Crystal record: LaLuO3 (R-3c)

The starting structure is that of LaAlO3 (R-3c), with Al replaced by Lu.

We optimised the atoms and lattice with plane-wave PBEsol in VASP, keeping the symmetry. We then ran the hybrid HSE06+D3(BJ)-ATM (our DFT code) on the result. For comparison we relaxed it with the machine-learned potential MACE-MPA-0.

Computing times, on virtual CPUs of a shared Intel Xeon (Granite Rapids) server
Method | k-points | One run
PBEsol (VASP) | 5×5×5 | not given
r2SCAN (our DFT code) | 5×5×5 | 24 s on 1 CPU
HSE06+D3(BJ)-ATM (our DFT code) | 3×3×3 | 2.4 min on 1 CPU
MACE-MPA-0 | n/a | under 1 s on 1 CPU
One run is the wall time to compute the 10-atom cell from scratch, at fixed geometry with those k-points, plus any analysis of its bands, orbitals and charges, which differs between methods.

A machine-learned potential finds that this structure, once disturbed, distorts and gains at least 25 meV per atom. PBEsol (VASP): With the Lu_3 pseudopotential, Lu's bonds to O and F come out up to about 1% shorter than in all-electron runs with the same functional, and volumes up to 4% smaller.

The crystal is trigonal (R-3c). Its primitive cell in extended XYZ format, in Å:
10
Lattice="2.9509 1.7037 4.7248 -2.9509 1.7037 4.7248 0 -3.4074 4.7248" pbc="T T T"
O 1.794 -0.3 8.268
O -1.157 -1.404 8.268
O -0.638 1.704 8.268
O -1.794 0.3 5.906
O 0.638 -1.704 5.906
O 1.157 1.404 5.906
La 0 0 3.544
La 0 0 10.631
Lu 0 0 0
Lu 0 0 7.087

Band gap (eV): PBEsol gives 4.46, HSE06+D3(BJ)-ATM gives 5.75
Formation energy (eV/atom): PBEsol gives −3.640, MACE-MPA-0 gives −3.687
Volume per atom (Å³): PBEsol gives 14.25, MACE-MPA-0 gives 14.75
Harmonic-mean hole mass (m_e): PBEsol gives 0.84

In PBEsol the gap is direct; the valence edge is mainly O p. In our DFT code, PBEsol gives a band gap of 3.83 eV and a harmonic-mean hole mass of 0.91 m_e. The hybrid HSE06@PBE in the program GPAW has no result, as it didn't converge within the allowed steps.

At 0 K, PBEsol in our DFT code finds it unstable, with imaginary vibration at the zone centre (down to 117i cm⁻¹).